Relaxed structures: Zn5S3Se2

One point defect at a time was put into Zn5S3Se2: Zn vacancy (site 5 of 5); Se vacancy (site 2 of 2); S-on-Se antisite (site 2 of 2). The perfect cell has 30 atoms. Its lattice was held, and the atoms relaxed.

Zn5S3Se2 (Cm), relaxed in PBE (VASP):
{"group": "Cm", "cell": {"a": 6.808, "b": 3.931, "c": 16.248, "beta": 98.03}, "sites": [["S", "2a", 0.182, 0.5, 0.0461], ["S", "2a", 0.4518, 0.5, 0.853], ["S", "2a", 0.4827, 0, 0.4495], ["Se", "2a", 0.0823, 0, 0.2493], ["Se", "2a", 0.2182, 0, 0.6528], ["Zn", "2a", 0.0327, 0.5, 0.5962], ["Zn", "2a", 0.1338, 0, 0.4035], ["Zn", "2a", 0.23, 0.5, 0.1927], ["Zn", "2a", 0.2699, 0, 0.807], ["Zn", "2a", 0.5, 0.5, 0.9999]]}

A neutral Zn vacancy (site 5 of 5) in Zn5S3Se2 (Cm), 30-atom cell, spin-polarized, relaxed in PBE (VASP):
29
Lattice="0 6.8079 0 5.8958 3.404 0 -1.9653 -1.1347 -16.089" pbc="T T T"
S 3.93 2.269 -13.754
S 0 2.27 -13.727
S 1.965 5.673 -13.727
Zn -0.043 -0.025 -13.078
Zn 2.008 3.379 -13.074
Zn 3.93 6.857 -13.074
Se 0.003 0.002 -10.524
Se 1.964 3.406 -10.519
Se 3.931 6.806 -10.519
Zn 1.969 1.137 -9.594
Zn -0.003 4.544 -9.594
Zn 3.934 4.534 -9.594
S 1.959 1.131 -7.23
S -0.002 4.541 -7.23
S 3.931 4.536 -7.23
Zn -0.004 -0.002 -6.459
Zn 1.962 3.402 -6.487
Zn 3.927 6.806 -6.487
Se 0.001 0.001 -3.977
Se 1.966 3.404 -4.011
Se 3.931 6.809 -4.011
Zn 0.001 2.284 -2.996
Zn 3.921 2.264 -2.996
Zn 1.979 5.667 -2.996
S 3.888 2.245 -0.722
S 0.001 2.319 -0.723
S 2.009 5.65 -0.723
Zn 1.966 3.405 -0.041
Zn 3.932 6.808 -0.041

A neutral Se vacancy (site 2 of 2) in Zn5S3Se2 (Cm), 30-atom cell, relaxed in PBE (VASP):
29
Lattice="0 6.8079 0 5.8958 3.404 0 -1.9653 -1.1347 -16.089" pbc="T T T"
Zn -0.009 2.3 -16.051
Zn 3.911 2.32 -16.062
Zn 1.937 5.704 -16.062
S -0.01 2.314 -13.656
S 3.913 2.34 -13.666
S 1.94 5.719 -13.664
Zn 3.912 6.87 -13.247
Zn -0.025 0.049 -12.82
Zn 1.956 3.456 -12.82
Se 1.828 3.41 -10.395
Se 0.11 6.814 -10.395
Zn -0.662 4.4 -9.697
Zn 2.607 7.802 -9.698
Zn 3.917 4.392 -9.538
S -0.048 4.514 -7.279
S 1.986 7.918 -7.28
S 3.917 4.554 -7.209
Zn 1.922 3.375 -6.557
Zn 0.018 6.778 -6.557
Zn 3.916 6.845 -6.444
Se -0.015 0.012 -4.025
Se 1.946 3.416 -4.026
Se 3.913 6.816 -3.959
Zn -0.003 2.275 -3.096
Zn 3.912 2.298 -3.101
Zn 1.933 5.679 -3.094
S -0.015 2.308 -0.709
S 3.915 2.306 -0.709
S 1.94 5.704 -0.705

A neutral S-on-Se antisite (site 2 of 2) in Zn5S3Se2 (Cm), 30-atom cell, relaxed in PBE (VASP):
30
Lattice="0 6.8079 0 5.8958 3.404 0 -1.9653 -1.1347 -16.089" pbc="T T T"
Zn -0.008 2.273 -16.066
Zn 1.972 5.677 -16.072
Zn 3.93 9.068 -16.066
S -0.007 2.277 -13.696
S 1.98 5.681 -13.7
S 3.934 9.067 -13.696
Zn 1.969 3.407 -12.972
Zn 0.005 6.81 -12.972
Zn 3.935 6.81 -12.893
Se 1.968 3.406 -10.492
Se 0.003 6.809 -10.492
S 3.933 6.809 -10.499
Zn -0.067 4.5 -9.632
Zn 3.935 4.619 -9.632
Zn 2.037 7.906 -9.632
S -0.015 4.53 -7.262
S 3.929 4.552 -7.262
S 1.976 7.934 -7.262
Zn -0.003 -0.002 -6.528
Zn 1.962 3.402 -6.528
Zn 3.928 6.806 -6.481
Se 1.961 3.403 -4.031
Se -0.003 6.805 -4.031
Se 3.928 6.807 -4.002
Zn 0.003 2.262 -3.1
Zn 3.926 2.276 -3.1
Zn 1.957 5.669 -3.1
S 0.001 2.263 -0.734
S 3.925 2.273 -0.734
S 1.967 5.674 -0.734
